Relaxed structures: AlBAs2

In AlBAs2, one As atom in 16 (next to 2 Al and 2 B) was replaced by P or Se. All runs used one cell of 32 atoms, in which the atoms and the lattice relaxed.

AlBAs2 (P-4m2), relaxed in r2SCAN+D3(BJ)-ATM+SOC:
{"group": "P-4m2", "cell": {"a": 3.65, "c": 10.724}, "sites": [["Al", "2g", 0, 0.5, 0.358], ["As", "1a", 0, 0, 0], ["As", "1d", 0, 0, 0.5], ["As", "2f", 0.5, 0.5, 0.2134], ["B", "2g", 0, 0.5, 0.8933]]}

P substituting for As (next to 2 Al and 2 B) in AlBAs2 (P-4m2), 1 in 16, relaxed in r2SCAN:
32
Lattice="0 7.3022 0 -7.3102 0 0 3.6551 3.6511 10.7284" pbc="T T T"
As -7.306 0.012 0.011
As -3.66 0.012 0.011
As -7.306 3.639 0.011
As -3.66 3.639 0.011
B -1.828 3.645 1.147
B -1.828 7.309 1.147
B -5.483 3.592 1.178
B -5.483 7.361 1.178
P -5.483 1.826 2.269
As -1.828 1.826 2.297
As -5.483 5.477 2.303
As -1.828 5.477 2.291
Al -3.706 1.826 3.796
Al 0.051 1.826 3.796
Al -3.655 5.477 3.849
Al 0 5.477 3.849
As -3.663 3.635 5.353
As 0.008 3.635 5.353
As -3.663 7.319 5.353
As 0.008 7.319 5.353
Al -1.828 3.638 6.872
Al 1.828 3.645 6.889
Al -1.828 7.316 6.872
Al 1.828 7.308 6.889
As -1.828 5.477 8.42
As 1.828 5.477 8.434
As -1.828 9.128 8.446
As 1.828 9.128 8.461
B -3.654 5.477 9.577
B -0.001 5.477 9.577
B -3.643 9.128 9.603
B -0.012 9.128 9.603

P substituting for As (next to 2 Al and 2 B) in AlBAs2 (P-4m2), 1 in 16, relaxed in PBEsol:
32
Lattice="0 7.2707 0 -7.279 0 0 3.6395 3.6354 10.7227" pbc="T T T"
As -7.274 0.012 0.011
As -3.645 0.012 0.011
As -7.274 3.623 0.011
As -3.645 3.623 0.011
B -1.82 3.629 1.138
B -1.82 7.277 1.138
B -5.459 3.577 1.17
B -5.459 7.33 1.17
P -5.459 1.818 2.242
As -1.82 1.818 2.277
As -5.459 5.453 2.28
As -1.82 5.453 2.27
Al -3.695 1.818 3.782
Al 0.056 1.818 3.782
Al -3.639 5.453 3.84
Al 0 5.453 3.84
As -3.648 3.617 5.35
As 0.009 3.617 5.35
As -3.648 7.289 5.35
As 0.009 7.289 5.35
Al -1.82 3.62 6.877
Al 1.82 3.629 6.896
Al -1.82 7.286 6.877
Al 1.82 7.277 6.896
As -1.82 5.453 8.434
As 1.82 5.453 8.45
As -1.82 9.088 8.464
As 1.82 9.088 8.48
B -3.638 5.453 9.579
B -0.001 5.453 9.579
B -3.628 9.088 9.608
B -0.011 9.088 9.608

P substituting for As (next to 2 Al and 2 B) in AlBAs2 (P-4m2), 1 in 16, relaxed in r2SCAN+D3(BJ)-ATM+SOC:
32
Lattice="0 7.2755 0 -7.2837 0 0 3.6418 3.6377 10.6983" pbc="T T T"
As -7.279 0.012 0.011
As -3.647 0.012 0.011
As -7.279 3.626 0.011
As -3.647 3.626 0.011
B -1.821 3.631 1.143
B -1.821 7.282 1.143
B -5.463 3.58 1.174
B -5.463 7.334 1.174
P -5.463 1.819 2.26
As -1.821 1.819 2.289
As -5.463 5.457 2.294
As -1.821 5.457 2.283
Al -3.693 1.819 3.785
Al 0.051 1.819 3.785
Al -3.642 5.457 3.838
Al 0 5.457 3.838
As -3.649 3.621 5.338
As 0.008 3.621 5.338
As -3.649 7.292 5.338
As 0.008 7.292 5.338
Al -1.821 3.624 6.853
Al 1.821 3.632 6.871
Al -1.821 7.289 6.853
Al 1.821 7.282 6.871
As -1.821 5.457 8.398
As 1.821 5.457 8.412
As -1.821 9.094 8.424
As 1.821 9.094 8.44
B -3.641 5.457 9.55
B -0.001 5.457 9.55
B -3.63 9.094 9.577
B -0.012 9.094 9.577

Se substituting for As (next to 2 Al and 2 B) in AlBAs2 (P-4m2), 1 in 16, relaxed in r2SCAN:
32
Lattice="0 7.4273 0 -7.3156 0 0 3.6578 3.7137 10.6662" pbc="T T T"
B -1.829 3.729 1.128
B -5.487 3.849 1.114
B -5.487 7.292 1.114
B -1.829 7.412 1.128
Se -5.487 1.857 2.246
As -1.829 1.857 2.252
As -5.487 5.57 2.288
As -1.829 5.57 2.262
Al -3.634 1.857 3.846
Al -0.023 1.857 3.846
Al -3.646 5.57 3.819
Al -0.012 5.57 3.819
As -3.668 3.72 5.325
As 0.01 3.72 5.325
As -3.668 7.421 5.325
As 0.01 7.421 5.325
Al -1.829 3.71 6.852
Al 1.829 3.722 6.872
Al -1.829 7.431 6.852
Al 1.829 7.419 6.872
As -1.829 5.57 8.389
As 1.829 5.57 8.419
As -1.829 9.284 8.386
As 1.829 9.284 8.384
B -3.656 9.284 9.526
B -0.002 9.284 9.526
B -3.641 5.57 9.552
B -0.017 5.57 9.552
As -3.655 7.441 10.663
As -0.003 7.441 10.663
As -3.655 11.127 10.663
As -0.003 11.127 10.663

Se substituting for As (next to 2 Al and 2 B) in AlBAs2 (P-4m2), 1 in 16, relaxed in PBEsol:
32
Lattice="0 7.3887 0 -7.2855 0 0 3.6427 3.6943 10.6564" pbc="T T T"
B -1.821 3.706 1.116
B -5.464 3.806 1.11
B -5.464 7.277 1.11
B -1.821 7.377 1.116
Se -5.464 1.847 2.216
As -1.821 1.847 2.224
As -1.821 5.541 2.234
As -5.464 5.541 2.267
Al -3.614 1.847 3.834
Al -0.029 1.847 3.834
Al -3.63 5.541 3.804
Al -0.013 5.541 3.804
As -3.654 3.702 5.32
As 0.012 3.702 5.32
As -3.654 7.381 5.32
As 0.012 7.381 5.32
Al -1.821 3.689 6.853
Al 1.821 3.702 6.877
Al -1.821 7.394 6.853
Al 1.821 7.381 6.877
As -1.821 5.541 8.399
As 1.821 5.541 8.432
As -1.821 9.236 8.401
As 1.821 9.236 8.404
B -3.627 5.541 9.55
B -0.015 5.541 9.55
B -3.638 9.236 9.531
B -0.005 9.236 9.531
As -3.64 7.399 10.652
As -0.003 7.399 10.652
As -3.64 11.073 10.652
As -0.003 11.073 10.652

Se substituting for As (next to 2 Al and 2 B) in AlBAs2 (P-4m2), 1 in 16, relaxed in r2SCAN+D3(BJ)-ATM+SOC:
32
Lattice="0 7.4015 0 -7.2896 0 0 3.6448 3.7008 10.6331" pbc="T T T"
B -1.822 3.715 1.124
B -5.467 3.836 1.11
B -5.467 7.266 1.11
B -1.822 7.387 1.124
Se -5.467 1.85 2.237
As -1.822 1.85 2.243
As -5.467 5.551 2.281
As -1.822 5.551 2.252
Al -3.622 1.85 3.832
Al -0.023 1.85 3.832
Al -3.632 5.551 3.807
Al -0.013 5.551 3.807
As -3.655 3.707 5.308
As 0.01 3.707 5.308
As -3.655 7.396 5.308
As 0.01 7.396 5.308
Al -1.822 3.697 6.831
Al -1.822 7.405 6.831
Al 1.822 3.709 6.851
Al 1.822 7.393 6.851
As -1.822 5.551 8.364
As 1.822 5.551 8.395
As -1.822 9.252 8.361
As 1.822 9.252 8.359
B -3.628 5.551 9.524
B -0.017 5.551 9.524
B -3.643 9.252 9.498
B -0.002 9.252 9.498
As -3.643 7.415 10.629
As -0.002 7.415 10.629
As -3.643 11.088 10.629
As -0.002 11.088 10.629
